Relaxed structures: Cd5Se4Te

One point defect at a time was put into Cd5Se4Te: Se vacancy; Cd vacancy (next to 4 Se); Te interstitial. The perfect cell has 30 atoms. Its lattice was held, and the atoms relaxed.

Cd5Se4Te (I-4), relaxed in r2SCAN:
{"group": "I-4", "cell": {"a": 9.827, "c": 6.218}, "sites": [["Cd", "2a", 0, 0, 0], ["Cd", "8g", 0.1051, 0.2927, 0.4851], ["Se", "8g", 0.0994, 0.8037, 0.2507], ["Te", "2d", 0, 0.5, 0.75]]}

A neutral Se vacancy in Cd5Se4Te (I-4), 30-atom cell, relaxed in r2SCAN:
29
Lattice="-9.8271 0 0 0 -9.8271 0 4.9135 4.9135 9.3275" pbc="T T T"
Cd -2.118 -3.786 0.02
Cd -6.377 -2.506 0.21
Cd -7.704 -5.331 0.33
Se -8.734 -7.678 1.478
Se -2.964 -5.919 1.519
Se -0.896 -1.893 1.479
Te -4.994 -0.231 1.484
Cd -8.472 -3.06 2.499
Cd -0.936 -6.936 3.026
Cd -2.823 -1.024 3.127
Cd -6.95 0.994 3.119
Cd -4.477 -5.166 3.488
Te 0.071 -4.76 4.544
Se 1.893 -1.09 4.476
Se -1.934 0.993 4.631
Se -5.982 -6.892 4.724
Se -3.899 -2.946 4.718
Cd -6.039 -2.035 6.089
Cd 0.037 -0.072 6.156
Cd -3.901 2.022 6.168
Cd 1.868 -5.952 6.383
Cd -1.943 -3.807 6.388
Se 2.922 -3.925 7.777
Te -4.96 -0.014 7.789
Se 0.745 1.91 7.843
Se -2.941 3.942 7.772
Se -1.059 -1.789 7.907
Cd -4.856 -4.774 9.287
Cd 0.91 -2.957 9.266

A neutral Se vacancy in Cd5Se4Te (I-4), 30-atom cell, relaxed in PBEsol:
29
Lattice="-9.7393 0 0 0 -9.7393 0 4.8696 4.8696 9.2463" pbc="T T T"
Cd -2.098 -3.751 0.019
Cd -6.325 -2.488 0.211
Cd -7.638 -5.272 0.332
Se -8.652 -7.601 1.464
Se -2.931 -5.869 1.503
Se -0.884 -1.877 1.468
Te -4.951 -0.239 1.465
Cd -8.384 -3.043 2.461
Cd -0.926 -6.869 3.006
Cd -2.799 -1.015 3.099
Cd -6.887 0.98 3.09
Cd -4.44 -5.124 3.457
Se 1.871 -1.092 4.429
Te 0.076 -4.706 4.5
Se -1.915 0.984 4.592
Se -5.937 -6.838 4.688
Se -3.862 -2.917 4.68
Cd -5.985 -2.014 6.035
Cd 0.037 -0.076 6.102
Cd -3.867 2.008 6.114
Cd 1.845 -5.897 6.328
Cd -1.922 -3.771 6.33
Se 2.895 -3.888 7.711
Te -4.914 -0.013 7.723
Se -2.909 3.908 7.708
Se -1.057 -1.768 7.846
Se 0.73 1.892 7.78
Cd -4.812 -4.729 9.209
Cd 0.899 -2.931 9.187

A neutral Cd vacancy (next to 4 Se) in Cd5Se4Te (I-4), 30-atom cell, relaxed in r2SCAN:
{"group": "I-4", "cell": {"a": 9.827, "c": 18.655}, "sites": [["Cd", "4e", 0, 0, 0.3331], ["Cd", "8g", 0.0983, 0.7117, 0.8412], ["Cd", "8g", 0.1105, 0.7134, 0.169], ["Cd", "8g", 0.1105, 0.7041, 0.5084], ["Se", "8g", 0.0956, 0.1858, 0.9209], ["Se", "8g", 0.0991, 0.1972, 0.2491], ["Se", "8g", 0.1005, 0.1971, 0.583], ["Te", "2d", 0, 0.5, 0.75], ["Te", "4f", 0, 0.5, 0.0835]]}

A neutral Cd vacancy (next to 4 Se) in Cd5Se4Te (I-4), 30-atom cell, relaxed in PBEsol:
{"group": "I-4", "cell": {"a": 9.739, "c": 18.493}, "sites": [["Cd", "4e", 0, 0, 0.1668], ["Cd", "8g", 0.0965, 0.7117, 0.3415], ["Cd", "8g", 0.1106, 0.714, 0.6686], ["Cd", "8g", 0.1114, 0.7036, 0.0087], ["Se", "8g", 0.0943, 0.1818, 0.4225], ["Se", "8g", 0.0995, 0.1973, 0.7491], ["Se", "8g", 0.1005, 0.1979, 0.0829], ["Te", "2c", 0, 0.5, 0.25], ["Te", "4f", 0, 0.5, 0.5834]]}

A neutral Te interstitial in Cd5Se4Te (I-4), 30-atom cell, relaxed in r2SCAN:
31
Lattice="-9.8271 0 0 0 -9.8271 0 4.9135 4.9135 9.3275" pbc="T T T"
Cd -7.91 -5.721 0.086
Cd -9.426 -0.16 0.108
Cd -2.035 -3.778 0.164
Se -8.862 -7.79 1.431
Te -4.857 0.131 1.417
Se -6.8 -3.81 1.532
Se -2.996 -5.739 1.637
Se -0.771 -2.014 1.697
Cd -1.04 -6.941 2.93
Cd -2.781 -0.917 2.99
Cd -6.913 1.16 2.99
Cd -4.937 -4.725 3.137
Cd 1.199 -2.917 3.222
Se -5.808 -6.799 4.52
Se 2.007 -0.771 4.548
Te 0.095 -5.054 4.644
Se -3.777 -2.834 4.559
Se -1.925 1.018 4.56
Cd -5.558 -1.531 5.92
Cd -3.77 2.238 6.002
Cd -0.065 -0.093 6.072
Cd 2.045 -6.412 6.196
Cd -1.894 -3.814 6.184
Te 2.309 -3.106 7.066
Se -1.254 -1.784 7.706
Se -2.758 4.013 7.658
Te -4.879 0.386 7.765
Se 0.91 1.647 7.785
Se 2.942 -5.183 8.383
Cd -0.896 2.926 9.171
Cd 0.754 -2.45 9.293

A neutral Te interstitial in Cd5Se4Te (I-4), 30-atom cell, relaxed in PBEsol:
31
Lattice="-9.7393 0 0 0 -9.7393 0 4.8696 4.8696 9.2463" pbc="T T T"
Cd -7.84 -5.671 0.095
Cd -9.355 -0.126 0.06
Cd -2.026 -3.739 0.163
Se -8.774 -7.726 1.428
Te -4.807 0.14 1.395
Se -6.738 -3.767 1.513
Se -2.964 -5.681 1.633
Se -0.772 -1.97 1.655
Cd -1.02 -6.873 2.913
Cd -2.766 -0.909 2.965
Cd -6.85 1.123 2.972
Cd -4.901 -4.683 3.114
Cd 1.172 -2.883 3.17
Se -5.749 -6.751 4.478
Se -3.733 -2.814 4.521
Se 2 -0.794 4.529
Se -1.895 1.003 4.519
Te 0.121 -5.008 4.604
Cd -5.493 -1.553 5.91
Cd -3.732 2.195 5.945
Cd -0.057 -0.1 6.025
Cd -1.857 -3.786 6.121
Cd 2.061 -6.341 6.159
Te 2.232 -3.082 6.958
Se -1.248 -1.771 7.641
Se -2.735 3.973 7.575
Te -4.839 0.38 7.709
Se 0.903 1.642 7.712
Se 2.858 -5.126 8.366
Cd -0.889 2.912 9.088
Cd 0.756 -2.409 9.21

A neutral Te interstitial in Cd5Se4Te (I-4), 30-atom cell, relaxed in r2SCAN+D3(BJ):
31
Lattice="-9.7727 0 0 0 -9.7727 0 4.8863 4.8863 9.2753" pbc="T T T"
Cd -7.872 -5.678 0.091
Cd -9.37 -0.173 0.1
Cd -2.028 -3.748 0.189
Se -8.823 -7.748 1.407
Te -4.837 0.142 1.399
Se -6.763 -3.777 1.522
Se -2.988 -5.709 1.636
Se -0.753 -2.002 1.707
Cd -1.04 -6.912 2.905
Cd -2.774 -0.906 2.956
Cd -6.887 1.162 2.964
Cd -4.921 -4.693 3.127
Cd 1.207 -2.906 3.23
Se -5.785 -6.759 4.494
Se -3.749 -2.815 4.527
Se 2.014 -0.763 4.532
Se -1.913 1.005 4.534
Te 0.103 -5.046 4.617
Cd -5.498 -1.511 5.905
Cd -0.063 -0.11 6.03
Cd -3.747 2.23 5.954
Cd -1.871 -3.793 6.133
Cd 2.029 -6.401 6.178
Te 2.308 -3.094 7.009
Se -2.74 3.995 7.601
Se -1.261 -1.776 7.661
Te -4.856 0.41 7.734
Se 0.899 1.611 7.755
Se 2.911 -5.159 8.353
Cd -0.891 2.917 9.112
Cd 0.753 -2.426 9.224
